Relaxed structures: In3Ga2P2As3

In In3Ga2P2As3, every In atom was replaced by Al or Sb. Each began in the structure of In3Ga2P2As3, and the atoms and the lattice relaxed within its symmetry.

In3Ga2P2As3 (Cm), relaxed in PBEsol (VASP):
{"group": "Cm", "cell": {"a": 13.665, "b": 4.115, "c": 10.097, "beta": 119.36}, "sites": [["As", "2a", 0.2021, 0, 0.7837], ["As", "2a", 0.2949, 0.5, 0.1998], ["As", "2a", 0.4164, 0, 0.622], ["Ga", "2a", 0.1045, 0.5, 0.6445], ["Ga", "2a", 0.4028, 0, 0.8559], ["In", "2a", 0.0015, 0, 0.25], ["In", "2a", 0.1886, 0, 0.035], ["In", "2a", 0.3019, 0.5, 0.4629], ["P", "2a", 0.0995, 0.5, 0.4076], ["P", "2a", 0.4879, 0.5, 0.9886]]}

Al3Ga2P2As3 (Cm), relaxed in PBEsol (VASP):
{"group": "Cm", "cell": {"a": 13.1, "b": 3.954, "c": 9.671, "beta": 119.57}, "sites": [["Al", "2a", 0.0033, 0, 0.2507], ["Al", "2a", 0.1952, 0, 0.0477], ["Al", "2a", 0.2958, 0.5, 0.4511], ["As", "2a", 0.2004, 0, 0.7974], ["As", "2a", 0.3, 0.5, 0.2003], ["As", "2a", 0.4008, 0, 0.6034], ["Ga", "2a", 0.1001, 0.5, 0.6412], ["Ga", "2a", 0.4056, 0, 0.8596], ["P", "2a", 0.0006, 0, 0.0034], ["P", "2a", 0.0981, 0.5, 0.3953]]}

Al3Ga2P2As3 (Cm), relaxed in r2SCAN (VASP):
{"group": "Cm", "cell": {"a": 13.104, "b": 3.955, "c": 9.676, "beta": 119.56}, "sites": [["Al", "2a", 0.2041, 0, 0.5493], ["Al", "2a", 0.3044, 0.5, 0.9518], ["Al", "2a", 0.4969, 0.5, 0.7494], ["As", "2a", 0.0998, 0.5, 0.3975], ["As", "2a", 0.1999, 0, 0.7997], ["As", "2a", 0.2997, 0.5, 0.202], ["Ga", "2a", 0.0946, 0.5, 0.1409], ["Ga", "2a", 0.4, 0, 0.3585], ["P", "2a", 0.4017, 0, 0.6048], ["P", "2a", 0.4989, 0.5, 0.9961]]}

Sb3Ga2P2As3 (Cm), relaxed in r2SCAN (VASP) (doubtful: it relaxed to a cell whose proportions differ from the given one's by over 8%):
{"group": "Cm", "cell": {"a": 13.209, "b": 3.896, "c": 12.334, "beta": 116.44}, "sites": [["As", "2a", 0.0583, 0.5, 0.7628], ["As", "2a", 0.2233, 0, 0.6327], ["As", "2a", 0.4296, 0, 0.1916], ["Ga", "2a", 0.0377, 0, 0.6433], ["Ga", "2a", 0.4098, 0, 0.8289], ["P", "2a", 0.3709, 0.5, 0.4456], ["P", "2a", 0.4418, 0.5, 0.9456], ["Sb", "2a", 0.1876, 0.5, 0.4746], ["Sb", "2a", 0.2875, 0, 0.2892], ["Sb", "2a", 0.3034, 0.5, 0.0358]]}
